Relaxed structures: AlBN2

A uniaxial stress strained AlBN2 along [001]. Positive strain is tensile. Indices refer to the conventional cell of the ordered crystal (Pc). The atoms and the rest of the lattice relaxed, so that the only stress is the imposed one.

AlBN2 (Pc), relaxed in r2SCAN+rVV10 (VASP):
{"group": "Pc", "cell": {"a": 3.117, "b": 5.58, "c": 4.749, "beta": 120.14}, "sites": [["Al", "2a", 0.1576, 0.359, 0.0593], ["B", "2a", 0.9704, 0.1101, 0.4832], ["N", "2a", 0.8771, 0.3541, 0.3252], ["N", "2a", 0.9895, 0.0938, 0.7972]]}

AlBN2 (Pc), relaxed in rev-vdW-DF2 (Quantum ESPRESSO):
{"group": "Pc", "cell": {"a": 3.138, "b": 5.625, "c": 4.776, "beta": 120.29}, "sites": [["Al", "2a", 0.157, 0.3587, 0.0588], ["B", "2a", 0.9712, 0.1099, 0.4834], ["N", "2a", 0.8784, 0.3532, 0.3262], ["N", "2a", 0.9881, 0.093, 0.7964]]}

AlBN2 (Pc), +0.5% uniaxial strain along [001], relaxed in r2SCAN+rVV10 (VASP):
{"group": "Pc", "cell": {"a": 3.116, "b": 5.567, "c": 4.773, "beta": 120.13}, "sites": [["Al", "2a", 0.1566, 0.359, 0.0596], ["B", "2a", 0.9707, 0.11, 0.4832], ["N", "2a", 0.8763, 0.3542, 0.3251], ["N", "2a", 0.9909, 0.0938, 0.7969]]}

AlBN2 (Pc), +0.5% uniaxial strain along [001], relaxed in rev-vdW-DF2 (Quantum ESPRESSO):
{"group": "Pc", "cell": {"a": 3.137, "b": 5.612, "c": 4.799, "beta": 120.27}, "sites": [["Al", "2a", 0.156, 0.3587, 0.0591], ["B", "2a", 0.9715, 0.1098, 0.4835], ["N", "2a", 0.8777, 0.3533, 0.3261], ["N", "2a", 0.9894, 0.093, 0.7961]]}

AlBN2 (Pc), +1% uniaxial strain along [001], relaxed in r2SCAN+rVV10 (VASP):
{"group": "Pc", "cell": {"a": 3.115, "b": 5.556, "c": 4.796, "beta": 120.14}, "sites": [["Al", "2a", 0.1557, 0.3589, 0.0599], ["B", "2a", 0.9711, 0.11, 0.4833], ["N", "2a", 0.8757, 0.3544, 0.325], ["N", "2a", 0.9922, 0.0938, 0.7967]]}

AlBN2 (Pc), +1% uniaxial strain along [001], relaxed in rev-vdW-DF2 (Quantum ESPRESSO):
{"group": "Pc", "cell": {"a": 3.136, "b": 5.6, "c": 4.823, "beta": 120.28}, "sites": [["Al", "2a", 0.1551, 0.3586, 0.0594], ["B", "2a", 0.9718, 0.1098, 0.4835], ["N", "2a", 0.877, 0.3535, 0.3261], ["N", "2a", 0.9907, 0.093, 0.7959]]}

AlBN2 (Pc), +1.5% uniaxial strain along [001], relaxed in r2SCAN+rVV10 (VASP):
{"group": "Pc", "cell": {"a": 3.115, "b": 5.544, "c": 4.82, "beta": 120.16}, "sites": [["Al", "2a", 0.1546, 0.3588, 0.0602], ["B", "2a", 0.9714, 0.1099, 0.4833], ["N", "2a", 0.875, 0.3545, 0.325], ["N", "2a", 0.9935, 0.0938, 0.7965]]}

AlBN2 (Pc), +1.5% uniaxial strain along [001], relaxed in rev-vdW-DF2 (Quantum ESPRESSO):
{"group": "Pc", "cell": {"a": 3.136, "b": 5.589, "c": 4.847, "beta": 120.3}, "sites": [["Al", "2a", 0.1542, 0.3585, 0.0597], ["B", "2a", 0.9721, 0.1097, 0.4835], ["N", "2a", 0.8764, 0.3536, 0.326], ["N", "2a", 0.9919, 0.093, 0.7957]]}

AlBN2 (Pc), +1.5% uniaxial strain along [001], other dimensions held, relaxed in r2SCAN+rVV10 (VASP):
{"group": "Pc", "cell": {"a": 3.129, "b": 5.58, "c": 4.82, "beta": 120.51}, "sites": [["Al", "2a", 0.1542, 0.3587, 0.0597], ["B", "2a", 0.9718, 0.1097, 0.4835], ["N", "2a", 0.8771, 0.3539, 0.3253], ["N", "2a", 0.9915, 0.0936, 0.7964]]}

AlBN2 (Pc), +1.5% uniaxial strain along [001], other dimensions held, relaxed in rev-vdW-DF2 (Quantum ESPRESSO):
{"group": "Pc", "cell": {"a": 3.15, "b": 5.625, "c": 4.847, "beta": 120.66}, "sites": [["Al", "2a", 0.1536, 0.3583, 0.0592], ["B", "2a", 0.9725, 0.1095, 0.4837], ["N", "2a", 0.8784, 0.3529, 0.3264], ["N", "2a", 0.99, 0.0928, 0.7956]]}
